Relaxed structures: Hf6AuAs2

Films of Hf6AuAs2 with (10-10) faces were cut to different thicknesses. Each has the bulk's composition, and bare surfaces. Indices refer to the conventional cell of the ordered crystal (P-62m). The in-plane lattice was held at the bulk's, and all atoms relaxed.

Hf6AuAs2 (P-62m), relaxed in PBEsol:
{"group": "P-62m", "cell": {"a": 7.413, "c": 3.64}, "sites": [["As", "2d", "1/3", "2/3", 0.5], ["Au", "1a", 0, 0, 0], ["Hf", "3f", 0, 0.4104, 0], ["Hf", "3g", 0, 0.7357, 0.5]]}

The (10-10) surface of Hf6AuAs2 (P-62m), 6.4 Å film, relaxed in r2SCAN:
9
Lattice="7.4534 0 0 0 3.6836 0 0 0 18.2701" pbc="T T F"
Hf 5.42 0 6.748
As 0.062 1.842 7.108
Hf 2.856 1.842 7.138
Hf 0.551 0 9.135
Au 3.36 0 9.135
Hf 5.499 1.842 9.135
Hf 2.856 1.842 11.132
As 0.062 1.842 11.162
Hf 5.42 0 11.523

The (10-10) surface of Hf6AuAs2 (P-62m), 6.4 Å film, relaxed in PBEsol:
9
Lattice="7.4134 0 0 0 3.6396 0 0 0 18.2701" pbc="T T F"
Hf 5.374 0 6.756
As 0.047 1.82 7.1
Hf 2.785 1.82 7.199
Hf 0.593 0 9.135
Au 3.427 0 9.135
Hf 5.514 1.82 9.135
Hf 2.785 1.82 11.072
As 0.047 1.82 11.17
Hf 5.374 0 11.514

The (10-10) surface of Hf6AuAs2 (P-62m), 12.8 Å film, relaxed in r2SCAN:
18
Lattice="7.4534 0 0 0 3.6836 0 0 0 24.6903" pbc="T T F"
Hf 5.534 0 6.723
As 0.127 1.842 7.133
Hf 2.876 1.842 7.144
Au 3.553 0 8.991
Hf 5.584 1.842 9.146
Hf 0.599 0 9.241
Hf 2.693 1.842 10.795
As 7.382 1.842 11.296
Hf 5.192 0 11.763
Hf 1.466 0 12.927
As 3.655 1.842 13.395
Hf 6.42 1.842 13.895
Hf 4.325 0 15.449
Hf 1.858 1.842 15.544
Au 7.279 0 15.699
Hf 6.603 1.842 17.547
As 3.853 1.842 17.557
Hf 1.807 0 17.967

The (10-10) surface of Hf6AuAs2 (P-62m), 12.8 Å film, relaxed in PBEsol:
18
Lattice="7.4134 0 0 0 3.6396 0 0 0 24.6903" pbc="T T F"
Hf 5.488 0 6.754
As 0.124 1.82 7.164
Hf 2.836 1.82 7.185
Au 3.545 0 9.021
Hf 5.573 1.82 9.158
Hf 0.608 0 9.258
Hf 2.676 1.82 10.816
As 7.347 1.82 11.301
Hf 5.164 0 11.762
Hf 1.457 0 12.928
As 3.64 1.82 13.389
Hf 6.383 1.82 13.874
Hf 4.315 0 15.433
Hf 1.866 1.82 15.532
Au 7.252 0 15.669
As 3.83 1.82 17.527
Hf 6.543 1.82 17.505
Hf 1.781 0 17.937

The (10-10) surface of Hf6AuAs2 (P-62m), 19.3 Å film, relaxed in r2SCAN:
27
Lattice="7.4534 0 0 0 3.6836 0 0 0 31.1105" pbc="T T F"
Hf 5.567 0 6.707
As 0.158 1.842 7.115
Hf 2.907 1.842 7.128
Au 3.585 0 8.973
Hf 5.615 1.842 9.132
Hf 0.631 0 9.224
Hf 2.725 1.842 10.78
As 7.411 1.842 11.279
Hf 5.191 0 11.746
Hf 1.499 0 12.904
As 3.664 1.842 13.402
Hf 6.411 1.842 13.861
Hf 4.33 0 15.555
Au 7.394 0 15.555
Hf 1.896 1.842 15.555
Hf 6.411 1.842 17.249
As 3.664 1.842 17.708
Hf 1.499 0 18.207
Hf 5.191 0 19.364
As 7.411 1.842 19.832
Hf 2.725 1.842 20.331
Hf 0.631 0 21.886
Hf 5.615 1.842 21.979
Au 3.585 0 22.138
As 0.158 1.842 23.996
Hf 2.907 1.842 23.982
Hf 5.567 0 24.403

The (10-10) surface of Hf6AuAs2 (P-62m), 19.3 Å film, relaxed in PBEsol:
27
Lattice="7.4134 0 0 0 3.6396 0 0 0 31.1105" pbc="T T F"
Hf 5.517 0 6.755
As 0.154 1.82 7.164
Hf 2.868 1.82 7.19
Au 3.576 0 9.024
Hf 5.603 1.82 9.161
Hf 0.639 0 9.259
Hf 2.704 1.82 10.817
As 7.373 1.82 11.303
Hf 5.164 0 11.764
Hf 1.491 0 12.921
As 3.647 1.82 13.413
Hf 6.373 1.82 13.86
Hf 4.312 0 15.555
Au 7.356 0 15.555
Hf 1.902 1.82 15.555
Hf 6.373 1.82 17.25
As 3.647 1.82 17.697
Hf 1.491 0 18.189
Hf 5.164 0 19.347
As 7.373 1.82 19.807
Hf 2.704 1.82 20.293
Hf 0.639 0 21.852
Hf 5.603 1.82 21.95
Au 3.576 0 22.087
As 0.154 1.82 23.947
Hf 2.868 1.82 23.921
Hf 5.517 0 24.356
